Relaxed structures: CaFeCoC2

The amount of B in CaFeCoC2 was varied, by putting it in place of one C atom in cells of 25 and 10 atoms. In each cell the atoms and the lattice relaxed.

B substituting for C in CaFeCoC2 (I-4m2), 10% B, relaxed in r2SCAN:
25
Lattice="1.7125 -5.1315 -4.9496 -1.7125 5.1315 -4.9496 5.1379 1.7106 -4.9496" pbc="T T T"
Co 5.129 -0.01 -12.387
Fe 3.432 1.705 -12.384
C 5.129 1.705 -11.549
Ca 0.016 0.011 -9.901
Ca 3.425 0 -9.88
Ca 3.438 3.403 -9.901
C 1.713 5.132 -8.298
C 1.722 -1.705 -8.246
C 5.13 -1.701 -8.243
C 1.721 1.702 -8.243
C 5.128 1.705 -8.246
Co 3.428 -1.733 -7.426
Fe 1.679 -0.004 -7.431
Fe 5.171 0.005 -7.431
Co 0 1.711 -7.427
Co 3.422 1.733 -7.426
Fe 1.706 3.427 -7.434
C 3.43 -3.428 -6.591
C 0.008 3.427 -6.6
C 3.421 3.428 -6.591
B 3.425 0 -6.533
Ca 1.697 -1.721 -4.951
Ca 1.7 1.729 -4.951
Co 1.721 0.01 -2.488
Fe 0 1.711 -2.473

B substituting for C in CaFeCoC2 (I-4m2), 10% B, relaxed in PBEsol:
25
Lattice="1.7063 -5.1129 -4.8832 -1.7063 5.1129 -4.8832 5.1192 1.7044 -4.8832" pbc="T T T"
Co 5.11 -0.009 -12.224
Fe 3.419 1.699 -12.22
C 5.111 1.698 -11.38
Ca 0.017 0.013 -9.767
Ca 3.427 3.389 -9.768
Ca 3.413 0 -9.75
C 1.706 5.113 -8.211
C 1.717 -1.699 -8.15
C 5.111 -1.695 -8.147
C 1.715 1.695 -8.147
C 5.109 1.699 -8.15
Co 3.415 -1.727 -7.326
Fe 1.674 -0.004 -7.331
Fe 5.152 0.004 -7.331
Co 0 1.704 -7.326
Co 3.41 1.727 -7.326
Fe 1.701 3.414 -7.337
C 3.419 -3.415 -6.49
C 0.008 3.415 -6.497
C 3.407 3.416 -6.49
B 3.413 0 -6.412
Ca 1.689 -1.717 -4.884
Ca 1.692 1.724 -4.884
Co 1.715 0.009 -2.457
Fe 0 1.704 -2.44

B substituting for C in CaFeCoC2 (I-4m2), 10% B, relaxed in HSE06:
25
Lattice="1.7157 -5.1437 -4.8956 -1.7157 5.1437 -4.8956 5.1476 1.7148 -4.8956" pbc="T T T"
Co 5.14 -0.011 -12.249
Fe 3.441 1.709 -12.246
C 5.141 1.71 -11.469
Ca 3.432 0 -9.774
Ca 3.444 3.414 -9.796
C 1.716 5.144 -8.153
C 1.727 -1.707 -8.113
C 5.138 -1.704 -8.108
C 1.726 1.704 -8.108
C 5.137 1.708 -8.113
Fe 1.681 -0.005 -7.353
Fe 5.183 0.005 -7.353
Fe 1.707 3.435 -7.351
Co 3.435 -1.74 -7.349
Co 0 1.715 -7.349
Co 3.429 1.74 -7.349
C 3.433 -3.435 -6.561
C 0.007 3.434 -6.573
C 3.431 3.435 -6.561
B 3.432 0 -6.501
Ca 1.726 -5.131 -4.9
Ca 1.706 -1.727 -4.9
Ca 1.704 1.73 -4.901
Co 1.724 0.012 -2.458
Fe 0 1.715 -2.449

B substituting for C in CaFeCoC2 (I-4m2), 10% B, relaxed in HISS:
25
Lattice="1.7148 -5.142 -4.8623 -1.7148 5.142 -4.8623 5.1452 1.7143 -4.8623" pbc="T T T"
Co 5.138 -0.013 -12.167
Fe 3.442 1.708 -12.162
C 5.136 1.71 -11.419
Ca 3.43 0 -9.709
Ca 3.443 3.411 -9.731
C 1.715 5.142 -8.069
C 1.727 -1.705 -8.031
C 5.134 -1.702 -8.024
C 1.726 1.702 -8.024
C 5.134 1.705 -8.031
Co 3.433 -1.741 -7.299
Fe 1.68 -0.005 -7.3
Fe 5.18 0.006 -7.3
Co 0 1.714 -7.301
Co 3.427 1.742 -7.299
Fe 1.703 3.434 -7.3
C 0.009 3.432 -6.556
C 3.428 -3.435 -6.54
B 3.43 0 -6.485
C 3.433 3.436 -6.54
Ca 1.724 -5.127 -4.868
Ca 1.706 -1.729 -4.868
Ca 1.703 1.731 -4.869
Co 1.723 0.013 -2.442
Fe 0 1.714 -2.434

B substituting for C in CaFeCoC2 (I-4m2), 25% B, relaxed in r2SCAN:
10
Lattice="-3.4632 3.4509 0 -3.4634 -3.4511 0 1.7317 1.7255 4.9231" pbc="T T T"
Ca 0 0 0.027
C -1.732 -1.726 1.651
C -1.732 1.725 1.679
Co -3.462 -1.711 2.444
Fe -5.162 0.002 2.448
Fe -1.764 -0.002 2.448
Co -3.465 1.711 2.444
C -3.463 0 3.258
B 0 0 3.314
Ca -1.732 1.725 4.902

B substituting for C in CaFeCoC2 (I-4m2), 25% B, relaxed in PBEsol:
10
Lattice="-3.4494 3.4379 0 -3.4503 -3.4388 0 1.7251 1.7194 4.8572" pbc="T T T"
Ca 0 0 0.025
C -1.725 -1.719 1.607
C -1.725 1.719 1.643
Co -3.448 -1.705 2.41
Fe -5.143 0.002 2.413
Fe -1.757 -0.003 2.413
Co -3.452 1.704 2.41
C -3.45 0 3.226
B 0 0 3.299
Ca -1.725 1.719 4.839

B substituting for C in CaFeCoC2 (I-4m2), 25% B, relaxed in HSE06:
10
Lattice="-3.4699 3.4641 0 -3.4695 -3.4637 0 1.7347 1.7318 4.8708" pbc="T T T"
Ca 0 0 0.02
C -1.735 -1.732 1.695
C -1.735 1.732 1.711
Co -3.468 -1.716 2.416
Fe -5.17 0.001 2.422
Fe -1.769 0 2.422
Co -3.471 1.716 2.416
C -3.47 0 3.179
B 0 0 3.236
Ca -1.735 1.732 4.838

B substituting for C in CaFeCoC2 (I-4m2), 25% B, relaxed in HISS:
10
Lattice="-3.4681 3.4656 0 -3.468 -3.4654 0 1.734 1.7327 4.8363" pbc="T T T"
Ca 0 0 0.019
C -1.734 -1.733 1.715
C -1.734 1.733 1.731
Co -3.467 -1.715 2.396
Fe -5.166 0 2.406
Fe -1.77 0 2.406
Co -3.469 1.715 2.396
C -3.468 0 3.134
B 0 0 3.18
Ca -1.734 1.733 4.797
